Relaxed structures: Pt2CuZn

In Pt2CuZn, every Zn atom was replaced by Li or Ga. Each began in the structure of Pt2CuZn, and the atoms and the lattice relaxed within its symmetry.

Pt2CuZn (Pmmm), relaxed in r2SCAN+SOC (our DFT code):
{"group": "Pmmm", "cell": {"a": 2.806, "b": 3.503, "c": 5.603}, "sites": [["Cu", "1f", 0.5, 0.5, 0], ["Pt", "2q", 0, 0, 0.248], ["Zn", "1h", 0.5, 0.5, 0.5]]}

Pt2CuZn (Pmmm), relaxed in HSE06 (our DFT code):
{"group": "Pmmm", "cell": {"a": 2.826, "b": 3.49, "c": 5.647}, "sites": [["Cu", "1f", 0.5, 0.5, 0], ["Pt", "2q", 0, 0, 0.2486], ["Zn", "1h", 0.5, 0.5, 0.5]]}

Pt2CuZn (Pmmm), relaxed in HISS+SOC (our DFT code):
{"group": "Pmmm", "cell": {"a": 2.808, "b": 3.503, "c": 5.602}, "sites": [["Cu", "1f", 0.5, 0.5, 0], ["Pt", "2q", 0, 0, 0.249], ["Zn", "1h", 0.5, 0.5, 0.5]]}

Pt2CuLi (Pmmm), relaxed in PBEsol (our DFT code):
{"group": "Pmmm", "cell": {"a": 2.679, "b": 3.686, "c": 5.374}, "sites": [["Cu", "1f", 0.5, 0.5, 0], ["Li", "1h", 0.5, 0.5, 0.5], ["Pt", "2q", 0, 0, 0.2512]]}

Pt2CuLi (Pmmm), relaxed in TM (VASP):
{"group": "Pmmm", "cell": {"a": 2.7, "b": 3.607, "c": 5.413}, "sites": [["Cu", "1f", 0.5, 0.5, 0], ["Li", "1h", 0.5, 0.5, 0.5], ["Pt", "2q", 0, 0, 0.2518]]}

Pt2CuLi (Pmmm), relaxed in r2SCAN+SOC (our DFT code):
{"group": "Pmmm", "cell": {"a": 2.678, "b": 3.738, "c": 5.388}, "sites": [["Cu", "1f", 0.5, 0.5, 0], ["Li", "1h", 0.5, 0.5, 0.5], ["Pt", "2q", 0, 0, 0.2513]]}

Pt2CuLi (Pmmm), relaxed in HSE06 (our DFT code):
{"group": "Pmmm", "cell": {"a": 2.703, "b": 3.703, "c": 5.435}, "sites": [["Cu", "1f", 0.5, 0.5, 0], ["Li", "1h", 0.5, 0.5, 0.5], ["Pt", "2q", 0, 0, 0.2519]]}

Pt2CuLi (Pmmm), relaxed in HISS+SOC (our DFT code):
{"group": "Pmmm", "cell": {"a": 2.688, "b": 3.729, "c": 5.401}, "sites": [["Cu", "1f", 0.5, 0.5, 0], ["Li", "1h", 0.5, 0.5, 0.5], ["Pt", "2q", 0, 0, 0.2516]]}

Pt2CuLi (Pmmm), relaxed in WC (SIESTA):
{"group": "Pmmm", "cell": {"a": 2.686, "b": 3.697, "c": 5.389}, "sites": [["Cu", "1f", 0.5, 0.5, 0], ["Li", "1h", 0.5, 0.5, 0.5], ["Pt", "2q", 0, 0, 0.2517]]}

Pt2CuGa (Pmmm), relaxed in PBEsol (our DFT code):
{"group": "Pmmm", "cell": {"a": 2.82, "b": 3.491, "c": 5.595}, "sites": [["Cu", "1f", 0.5, 0.5, 0], ["Ga", "1h", 0.5, 0.5, 0.5], ["Pt", "2q", 0, 0, 0.2491]]}

Pt2CuGa (Pmmm), relaxed in TM (VASP):
{"group": "Pmmm", "cell": {"a": 2.821, "b": 3.487, "c": 5.603}, "sites": [["Cu", "1f", 0.5, 0.5, 0], ["Ga", "1h", 0.5, 0.5, 0.5], ["Pt", "2q", 0, 0, 0.2491]]}

Pt2CuGa (Pmmm), relaxed in r2SCAN+SOC (our DFT code):
{"group": "Pmmm", "cell": {"a": 2.832, "b": 3.502, "c": 5.617}, "sites": [["Cu", "1f", 0.5, 0.5, 0], ["Ga", "1h", 0.5, 0.5, 0.5], ["Pt", "2q", 0, 0, 0.2495]]}

Pt2CuGa (Pmmm), relaxed in HSE06 (our DFT code):
{"group": "Pmmm", "cell": {"a": 2.851, "b": 3.466, "c": 5.664}, "sites": [["Cu", "1f", 0.5, 0.5, 0], ["Ga", "1h", 0.5, 0.5, 0.5], ["Pt", "2q", 0, 0, 0.2519]]}

Pt2CuGa (Pmmm), relaxed in HISS+SOC (our DFT code):
{"group": "Pmmm", "cell": {"a": 2.832, "b": 3.468, "c": 5.626}, "sites": [["Cu", "1f", 0.5, 0.5, 0], ["Ga", "1h", 0.5, 0.5, 0.5], ["Pt", "2q", 0, 0, 0.2521]]}

Pt2CuGa (Pmmm), relaxed in WC (SIESTA):
{"group": "Pmmm", "cell": {"a": 2.831, "b": 3.502, "c": 5.632}, "sites": [["Cu", "1f", 0.5, 0.5, 0], ["Ga", "1h", 0.5, 0.5, 0.5], ["Pt", "2q", 0, 0, 0.248]]}

Pt2CuLi (Pmmm), held on the lattice of Pt2CuZn, relaxed in r2SCAN (our DFT code):
{"group": "Pmmm", "cell": {"a": 2.815, "b": 3.484, "c": 5.624}, "sites": [["Cu", "1f", 0.5, 0.5, 0], ["Li", "1h", 0.5, 0.5, 0.5], ["Pt", "2q", 0, 0, 0.2507]]}

Pt2CuLi (Pmmm), held on the lattice of Pt2CuZn, relaxed in PBEsol (our DFT code):
{"group": "Pmmm", "cell": {"a": 2.797, "b": 3.479, "c": 5.587}, "sites": [["Cu", "1f", 0.5, 0.5, 0], ["Li", "1h", 0.5, 0.5, 0.5], ["Pt", "2q", 0, 0, 0.2506]]}

Pt2CuLi (Pmmm), held on the lattice of Pt2CuZn, relaxed in TM (VASP):
{"group": "Pmmm", "cell": {"a": 2.803, "b": 3.463, "c": 5.603}, "sites": [["Cu", "1f", 0.5, 0.5, 0], ["Li", "1h", 0.5, 0.5, 0.5], ["Pt", "2q", 0, 0, 0.251]]}

Pt2CuLi (Pmmm), held on the lattice of Pt2CuZn, relaxed in r2SCAN+SOC (our DFT code):
{"group": "Pmmm", "cell": {"a": 2.806, "b": 3.503, "c": 5.603}, "sites": [["Cu", "1f", 0.5, 0.5, 0], ["Li", "1h", 0.5, 0.5, 0.5], ["Pt", "2q", 0, 0, 0.2507]]}

Pt2CuLi (Pmmm), held on the lattice of Pt2CuZn, relaxed in HSE06 (our DFT code):
{"group": "Pmmm", "cell": {"a": 2.826, "b": 3.49, "c": 5.646}, "sites": [["Cu", "1f", 0.5, 0.5, 0], ["Li", "1h", 0.5, 0.5, 0.5], ["Pt", "2q", 0, 0, 0.2519]]}

Pt2CuLi (Pmmm), held on the lattice of Pt2CuZn, relaxed in HISS+SOC (our DFT code):
{"group": "Pmmm", "cell": {"a": 2.808, "b": 3.502, "c": 5.602}, "sites": [["Cu", "1f", 0.5, 0.5, 0], ["Li", "1h", 0.5, 0.5, 0.5], ["Pt", "2q", 0, 0, 0.2517]]}

Pt2CuLi (Pmmm), held on the lattice of Pt2CuZn, relaxed in WC (SIESTA):
{"group": "Pmmm", "cell": {"a": 2.804, "b": 3.491, "c": 5.595}, "sites": [["Cu", "1f", 0.5, 0.5, 0], ["Li", "1h", 0.5, 0.5, 0.5], ["Pt", "2q", 0, 0, 0.2512]]}
